Trigonal KNaHfF6 from first principles

KNaHfF6 was derived from KNaTiF6 (P312) by replacing Ti by Hf.

Our DFT code relaxed the cell in r2SCAN, with our DFT code's soft PAW datasets, plane waves to 500 eV, Gaussian smearing of 0.02 eV. A copy was also relaxed with the hybrid HSE06 (our DFT code), PBEsol (our DFT code) and the machine-learned potential SevenNet-0.

Computing times, on virtual CPUs of a shared Intel Xeon server
Method | k-points | One run
r2SCAN (our DFT code) | 6×6×5 | 80 s on 1 CPU
PBEsol (our DFT code) | 6×6×5 | 62 s on 1 CPU
MS1 (VASP) | 6×6×5 | not given
r2SCAN+SOC (our DFT code) | 6×6×5 | 2 min on 1 CPU
DD-PBE0 (VASP) | 3×3×3 | not given
HSE06 (our DFT code) | 3×3×3 | 65 s on 1 CPU
SevenNet-0 | n/a | under 1 s on 1 CPU
One run is the wall time to compute the 9-atom cell from scratch, at fixed geometry with those k-points, plus any analysis of its bands, orbitals and charges, which differs between methods. One run of DD-PBE0 (VASP) leaves out the run for its permittivity. Semilocal runs correct the energies, forces and stresses of HSE06 (our DFT code) for a coarse k-mesh, and a single run's time leaves them out.

The HSE06 k-mesh is coarse, which can put its gap about 0.05 eV off.

Property | r2SCAN | HSE06 | PBEsol | SevenNet-0
Band gap (eV) | 8.07 | 9.27 | 7.22 | n/a
Formation energy (eV/atom) | −3.656 | −3.555 | −3.399 | −3.425
Volume per atom (Å³) | 17.45 | 18.14 | 17.71 | 18.16
Mean static permittivity | 4.9 | n/a | 5.2 | n/a
Bulk modulus (GPa) | n/a | 21 | 21 | 21
Harmonic-mean electron mass (m_e) | 0.634 | 0.622 | 0.623 | n/a
Long-wavelength refractive index | 1.36 | n/a | 1.38 | n/a
Shear modulus (GPa) | n/a | 11 | 10 | 9
Debye temperature from elasticity (K) | n/a | 217 | 214 | 205
Highest TO phonon at Γ (cm⁻¹) | 583 | 582 | 573 | 559

In r2SCAN the gap is indirect; the valence edge is mainly F p. The hybrid DD-PBE0 in the program VASP disagrees on the band gap, giving 13.59 eV.

At 0 K, r2SCAN finds no imaginary vibration at the zone centre.

The crystal is trigonal, P312 (No. 149), with a = 5.799 Å, c = 5.393 Å. Its sites are F 6l (0.6471, 0.0367, 0.293); Na 1d (1/3, 2/3, 1/2); K 1a (0, 0, 0); Hf 1f (2/3, 1/3, 1/2). K has 6 F at 2.68 Å; Na has 6 F at 2.29 Å; Hf has 6 F at 2.01 Å.